Relaxed structures: CrSCl

A second layer was laid on a sheet of CrSCl, in different stackings. The atoms and the in-plane lattice relaxed, and the threefold axis kept the layers from sliding.

A sheet of CrSCl, spin-polarized, relaxed in r2SCAN+rVV10:
3
Lattice="3.4193 0 0 -1.7097 2.9612 0 0 0 15.7414" pbc="T T F"
Cl 1.71 0.987 6.505
Cr 0 0 8.003
S 0 1.974 9.241

A sheet of CrSCl, spin-polarized, relaxed in rVV10:
3
Lattice="3.4526 0 0 -1.7263 2.9901 0 0 0 15.7414" pbc="T T F"
Cl 1.726 0.997 6.487
Cr 0 0 8.013
S 0 1.993 9.248

A sheet of CrSCl, two layers, parallel, Cl over Cl, spin-polarized, relaxed in r2SCAN+rVV10:
6
Lattice="3.4203 0 0 -1.7101 2.9621 0 0 0 21.5316" pbc="T T F"
Cl 0 1.975 6.473
Cr 1.71 0.987 7.971
S 0 0 9.208
Cl 0 1.975 12.335
Cr 1.71 0.987 13.83
S 0 0 15.068

A sheet of CrSCl, two layers, parallel, Cl over Cl, spin-polarized, relaxed in rVV10:
6
Lattice="3.455 0 0 -1.7275 2.9921 0 0 0 21.5316" pbc="T T F"
Cl 0 1.995 6.487
Cr 1.727 0.997 8.013
S 0 0 9.245
Cl 0 1.995 12.288
Cr 1.727 0.997 13.809
S 0 0 15.043

A sheet of CrSCl, two layers, parallel, Cl over Cr, spin-polarized, relaxed in r2SCAN+rVV10:
6
Lattice="3.4196 0 0 -1.7098 2.9614 0 0 0 21.5316" pbc="T T F"
Cl 0 1.974 6.45
Cr 1.71 0.987 7.948
S 0 0 9.186
Cl 1.71 0.987 12.357
Cr 0 0 13.853
S 0 1.974 15.091

A sheet of CrSCl, two layers, parallel, Cl over Cr, spin-polarized, relaxed in rVV10:
6
Lattice="3.4536 0 0 -1.7268 2.9909 0 0 0 21.5316" pbc="T T F"
Cl 0 1.994 6.455
Cr 1.727 0.997 7.981
S 0 0 9.215
Cl 1.727 0.997 12.318
Cr 0 0 13.841
S 0 1.994 15.075

A sheet of CrSCl, two layers, turned 180°, Cl over Cl, spin-polarized, relaxed in r2SCAN+rVV10:
6
Lattice="3.42 0 0 -1.71 2.9618 0 0 0 21.5316" pbc="T T F"
Cl 0 1.975 6.473
Cr 1.71 0.987 7.971
S 0 0 9.208
Cl 0 1.975 12.335
Cr 0 0 13.83
S 1.71 0.987 15.068

A sheet of CrSCl, two layers, turned 180°, Cl over Cl, spin-polarized, relaxed in rVV10:
6
Lattice="3.4543 0 0 -1.7272 2.9915 0 0 0 21.5316" pbc="T T F"
Cl 0 1.994 6.483
Cr 1.727 0.997 8.008
S 0 0 9.241
Cl 0 1.994 12.291
Cr 0 0 13.813
S 1.727 0.997 15.048

A sheet of CrSCl, two layers, turned 180°, Cl over Cr, spin-polarized, relaxed in r2SCAN+rVV10:
6
Lattice="3.4199 0 0 -1.7099 2.9617 0 0 0 21.5316" pbc="T T F"
Cl 0 1.974 6.453
Cr 1.71 0.987 7.95
S 0 0 9.188
Cl 1.71 0.987 12.355
Cr 0 1.974 13.851
S 0 0 15.088

A sheet of CrSCl, two layers, turned 180°, Cl over Cr, spin-polarized, relaxed in rVV10:
6
Lattice="3.4542 0 0 -1.7271 2.9914 0 0 0 21.5316" pbc="T T F"
Cl 0 1.994 6.461
Cr 1.727 0.997 7.986
S 0 0 9.22
Cl 1.727 0.997 12.313
Cr 0 1.994 13.835
S 0 0 15.069
